Relaxed structures: Pr2CuO4

Biaxial strain was applied to Pr2CuO4 in the (001) plane. Positive strain is tensile. The atoms and the rest of the lattice relaxed, so that the only stress is the imposed one.

Pr2CuO4 (I4/mmm), -1% biaxial strain in the (001) plane, spin-polarized, relaxed in PBE (VASP):
{"group": "I4/mmm", "cell": {"a": 3.931, "c": 11.994}, "sites": [["Cu", "2a", 0, 0, 0], ["O", "4c", 0, 0.5, 0], ["O", "4d", 0, 0.5, 0.25], ["Pr", "4e", 0, 0, 0.3546]]}

Pr2CuO4 (I4/mmm), -0.5% biaxial strain in the (001) plane, spin-polarized, relaxed in PBE (VASP):
{"group": "I4/mmm", "cell": {"a": 3.95, "c": 11.959}, "sites": [["Cu", "2a", 0, 0, 0], ["O", "4c", 0, 0.5, 0], ["O", "4d", 0, 0.5, 0.25], ["Pr", "4e", 0, 0, 0.3544]]}

Pr2CuO4 (I4/mmm), +0.5% biaxial strain in the (001) plane, spin-polarized, relaxed in PBE (VASP):
{"group": "I4/mmm", "cell": {"a": 3.99, "c": 11.894}, "sites": [["Cu", "2a", 0, 0, 0], ["O", "4c", 0, 0.5, 0], ["O", "4d", 0, 0.5, 0.25], ["Pr", "4e", 0, 0, 0.354]]}

Pr2CuO4 (I4/mmm), +1% biaxial strain in the (001) plane, spin-polarized, relaxed in PBE (VASP):
{"group": "I4/mmm", "cell": {"a": 4.01, "c": 11.862}, "sites": [["Cu", "2a", 0, 0, 0], ["O", "4c", 0, 0.5, 0], ["O", "4d", 0, 0.5, 0.25], ["Pr", "4e", 0, 0, 0.3538]]}

Pr2CuO4 (I4/mmm), +1% biaxial strain in the (001) plane, other dimensions held, spin-polarized, relaxed in PBE (VASP):
{"group": "I4/mmm", "cell": {"a": 4.01, "c": 11.926}, "sites": [["Cu", "2a", 0, 0, 0], ["O", "4c", 0, 0.5, 0], ["O", "4d", 0, 0.5, 0.25], ["Pr", "4e", 0, 0, 0.3537]]}
